Magnetic moments of BeCr2O4 (Pnma)

The starting structure is Materials Project mp-1193887.

Method
VASP relaxed the atoms and the lattice in PBE+U, with PBE PAW potentials (Be, O, Cr_pv), a 520 eV cutoff, Gaussian smearing of 0.05 eV, U = 3.7 eV on Cr d and 2×4×5 k-points along the computed cell's own vectors. r2SCAN was run once at that geometry, with no U, from the same starting spins. Its potential for Cr has the 3p shell in the core. The spins are collinear and spin–orbit coupling is left out, so no moment has an orbital part. An atom's moment is the part within a sphere round it, so the atoms' moments needn't add up to the cell's. In a test, such moments on V to Ni lay typically 0.2 to 0.4 μB from measured ordered moments. In a test, a search of spin orders like the one below ended with antiparallel spins for three in four known antiferromagnets, and with parallel ones for seven in eight ferromagnets.

Computing times, on virtual CPUs of a shared Intel Xeon server
Method | k-points | Work | Runs | Total CPU time
PBE+U (VASP) | 2×4×5 | 1 cell of 28 atoms, relaxed | 4 | 97 min
r2SCAN (VASP) | 2×4×5 | 1 cell of 28 atoms, fixed geometry | 1 | 52 min
A total includes any relaxation, mostly from another method's geometry, and further runs for band edges, spin states, other properties or references, whose cells and meshes can differ.

The PBE+U formation energy is against the pure elements, each relaxed by the same method but with no U on Cr. It includes the fitted corrections of Wang et al. (2021) that the Materials Project uses: −0.687 eV for each O and −1.999 eV for each Cr. In a test on known compounds, such values lay typically 0.05 eV per atom from measured enthalpies, and over 0.18 in one case of ten. It doesn't show whether the crystal is stable against other compounds.

Structure
The crystal is orthorhombic (Pnma). Its 28-atom cell in POSCAR format:
BeCr2O4
1.0
9.9849 0 0
0 5.8091 0
0 0 4.5997
Be O Cr
4 16 8
Direct
0.0927 0.25 0.4309
0.5927 0.25 0.0691
0.9073 0.75 0.5691
0.4073 0.75 0.9309
0.0926 0.25 0.7762
0.5926 0.25 0.7238
0.9074 0.75 0.2238
0.4074 0.75 0.2762
0.4407 0.25 0.2286
0.9407 0.25 0.2714
0.5593 0.75 0.7714
0.0593 0.75 0.7286
0.1629 0.4746 0.2618
0.6629 0.0254 0.2382
0.8371 0.9746 0.7382
0.3371 0.5254 0.7618
0.8371 0.5254 0.7382
0.3371 0.9746 0.7618
0.1629 0.0254 0.2618
0.6629 0.4746 0.2382
0.2695 0.25 0.998
0.7695 0.25 0.502
0.7305 0.75 0.002
0.2305 0.75 0.498
0 0 0
0.5 0.5 0.5
0 0.5 0
0.5 0 0.5

Spin moments in μB, in the same order of atoms:
PBE+U: 0.02 0.02 0.02 0.02 −0.03 −0.03 −0.03 −0.03 −0.04 −0.04 −0.04 −0.04 −0.05 −0.05 −0.05 −0.05 −0.05 −0.05 −0.05 −0.05 3.00 3.00 3.00 3.00 2.98 2.98 2.98 2.98
r2SCAN: 0.02 0.02 0.02 0.02 −0.01 −0.01 −0.01 −0.01 −0.01 −0.01 −0.01 −0.01 −0.02 −0.02 −0.02 −0.02 −0.02 −0.02 −0.02 −0.02 2.97 2.97 2.97 2.97 2.92 2.92 2.92 2.92

Results
Net spin moment of the 28-atom cell: PBE+U gives 24.00 μB, r2SCAN gives 24.00 μB
Formation energy: PBE+U gives −2.595 eV/atom
Volume: PBE+U gives 9.53 Å³ per atom

In PBE+U the state given has parallel spins, and a gap at the computed k-points. Its spins started with sizes of 4 μB on Cr. The crystal was first relaxed from a start with parallel spins, and two other patterns of signs were then tried at that geometry. The first state is the one given. The nearest other had antiparallel spins that cancel, and lay 6 meV per atom of Cr above it. So small a difference leaves the true order open. The relaxation kept the symmetry of the atoms and their starting spins. Any distortions of under 0.02 Å were then averaged out.

Experiment
The measured lattice constant c is 4.555 Å at 295 K (Mandujano et al., 2023), while PBE+U gives 4.600 Å. The measured lattice constant b is 5.6651 Å at 295 K (Mandujano et al., 2023), while PBE+U gives 5.809 Å. The measured lattice constant a is 9.7924 Å at 295 K (Mandujano et al., 2023), while PBE+U gives 9.985 Å.